Crystal record: Ag9Pd (P4/m)

Ag9Pd was built from Ag9Cu (P4/m) by replacing Cu by Pd.

Structure relaxed by r2SCAN in the program VASP. Relaxed separately: PBEsol (VASP) and the machine-learned potential SevenNet-0.

Computing times, on virtual CPUs of a shared AMD EPYC server
Method | k-points | One run
r2SCAN (VASP) | 5×5×8 | 4.1 min on 4 CPUs
PBEsol (VASP) | 5×5×8 | 3 min on 1 CPU
MVS (VASP) | 5×5×8 | 3.3 min on 4 CPUs
SevenNet-0 | n/a | under 1 s on 1 CPU
One run is the wall time to compute the 10-atom cell from scratch, at fixed geometry with those k-points, plus any analysis of its bands, orbitals and charges, which differs between methods.

The density of states is a broadened average over interpolated bands, and can be 20% or more from the value at the Fermi level itself.

The crystal is tetragonal (P4/m). Its primitive cell in JSON:
{"lattice_angstrom": [[0.0, 0.0, 6.4313], [-6.4313, 0.0, 0.0], [0.0, -4.1163, 0.0]], "species": ["Pd", "Ag", "Ag", "Ag", "Ag", "Ag", "Ag", "Ag", "Ag", "Ag"], "fractional": [[0.0, 0.0, 0.0], [0.5, 0.5, 0.5], [0.199, 0.3972, 0.0], [0.801, 0.6028, 0.0], [0.6028, 0.199, 0.0], [0.3972, 0.801, 0.0], [0.0987, 0.7028, 0.5], [0.9013, 0.2972, 0.5], [0.2972, 0.0987, 0.5], [0.7028, 0.9013, 0.5]]}

Property | Method and value
Formation energy (eV/atom) | r2SCAN gives −0.030, PBEsol gives −0.022, SevenNet-0 gives −0.022
Volume per atom (Å³) | r2SCAN gives 17.03, PBEsol gives 16.36, SevenNet-0 gives 17.78
Bulk modulus (GPa) | SevenNet-0 gives 95
Density of states at E_F (states/eV per atom) | r2SCAN gives 0.24, PBEsol gives 0.24

It has no band gap in r2SCAN, and the states at the Fermi level are mainly Ag p, Ag d and Ag s.

A sample of this composition has been made, with a cell that fits Fm-3m (McKeehan, 1922).

At 0 K, SevenNet-0 finds no imaginary vibration in a supercell of 80 atoms.